Relaxed structures: SnGe5SeTe5

In SnGe5SeTe5, every Ge atom was replaced by Zn, Cd or Pb. Each began in the structure of SnGe5SeTe5, and the atoms and the lattice relaxed within its symmetry.

SnZn5SeTe5 (Cm), unstable to distortion according to a learned potential, relaxed in PBEsol (VASP):
{"group": "Cm", "cell": {"a": 23.772, "b": 4.15, "c": 6.76, "beta": 90.43}, "sites": [["Se", "2a", 0.4478, 0.5, 0.7401], ["Sn", "2a", 0.0157, 0.5, 0.5219], ["Te", "2a", 0.0656, 0, 0.2202], ["Te", "2a", 0.1374, 0.5, 0.7188], ["Te", "2a", 0.2295, 0.5, 0.2615], ["Te", "2a", 0.2951, 0, 0.8177], ["Te", "2a", 0.4062, 0, 0.252], ["Zn", "2a", 0.1282, 0.5, 0.1027], ["Zn", "2a", 0.1785, 0, 0.4693], ["Zn", "2a", 0.25, 0.5, 0.6547], ["Zn", "2a", 0.3894, 0, 0.6406], ["Zn", "2a", 0.4566, 0.5, 0.1006]]}

SnCd5SeTe5 (Cm), unstable to distortion according to a learned potential, relaxed in PBEsol (VASP):
{"group": "Cm", "cell": {"a": 21.942, "b": 4.239, "c": 7.344, "beta": 109.49}, "sites": [["Cd", "2a", 0.002, 0, 0.9904], ["Cd", "2a", 0.1646, 0, 0.508], ["Cd", "2a", 0.165, 0.5, 0.9876], ["Cd", "2a", 0.331, 0, 0.0049], ["Cd", "2a", 0.3315, 0.5, 0.4899], ["Se", "2a", 0.0858, 0, 0.7574], ["Sn", "2a", 0.0045, 0.5, 0.5149], ["Te", "2a", 0.0852, 0.5, 0.2454], ["Te", "2a", 0.2477, 0, 0.2452], ["Te", "2a", 0.2495, 0.5, 0.7483], ["Te", "2a", 0.4151, 0, 0.7562], ["Te", "2a", 0.418, 0.5, 0.2517]]}

SnPb5SeTe5 (Cm), relaxed in PBEsol (VASP):
{"group": "Cm", "cell": {"a": 23.364, "b": 4.499, "c": 7.784, "beta": 109.46}, "sites": [["Pb", "2a", 0.0022, 0, 0.0142], ["Pb", "2a", 0.1594, 0.5, 0.3379], ["Pb", "2a", 0.1652, 0, 0.8204], ["Pb", "2a", 0.3312, 0.5, 0.1723], ["Pb", "2a", 0.3369, 0, 0.6631], ["Se", "2a", 0.0806, 0, 0.4189], ["Sn", "2a", 0.0054, 0.5, 0.4953], ["Te", "2a", 0.0825, 0.5, 0.9103], ["Te", "2a", 0.2442, 0, 0.2479], ["Te", "2a", 0.2522, 0.5, 0.7475], ["Te", "2a", 0.4161, 0, 0.0881], ["Te", "2a", 0.424, 0.5, 0.584]]}

SnCd5SeTe5 (Cm), held on the lattice of SnGe5SeTe5, relaxed in r2SCAN (VASP):
{"group": "Cm", "cell": {"a": 23.303, "b": 4.196, "c": 7.268, "beta": 107.83}, "sites": [["Cd", "2a", 0.002, 0, 0.0124], ["Cd", "2a", 0.1643, 0, 0.8201], ["Cd", "2a", 0.1643, 0.5, 0.3404], ["Cd", "2a", 0.3306, 0, 0.6588], ["Cd", "2a", 0.3326, 0.5, 0.1746], ["Se", "2a", 0.0841, 0, 0.4081], ["Sn", "2a", 0.0037, 0.5, 0.495], ["Te", "2a", 0.0867, 0.5, 0.9264], ["Te", "2a", 0.2461, 0.5, 0.7429], ["Te", "2a", 0.2517, 0, 0.2526], ["Te", "2a", 0.4146, 0, 0.0762], ["Te", "2a", 0.4193, 0.5, 0.5925]]}

SnCd5SeTe5 (Cm), held on the lattice of SnGe5SeTe5, relaxed in PBEsol (VASP):
{"group": "Cm", "cell": {"a": 22.179, "b": 4.169, "c": 7.238, "beta": 108.96}, "sites": [["Cd", "2a", 0.0018, 0, 0.0125], ["Cd", "2a", 0.1646, 0, 0.8212], ["Cd", "2a", 0.1651, 0.5, 0.3426], ["Cd", "2a", 0.3309, 0, 0.657], ["Cd", "2a", 0.3319, 0.5, 0.1731], ["Se", "2a", 0.0857, 0, 0.4135], ["Sn", "2a", 0.0045, 0.5, 0.4943], ["Te", "2a", 0.0853, 0.5, 0.9256], ["Te", "2a", 0.2479, 0, 0.2493], ["Te", "2a", 0.2494, 0.5, 0.7504], ["Te", "2a", 0.415, 0, 0.0744], ["Te", "2a", 0.418, 0.5, 0.5861]]}
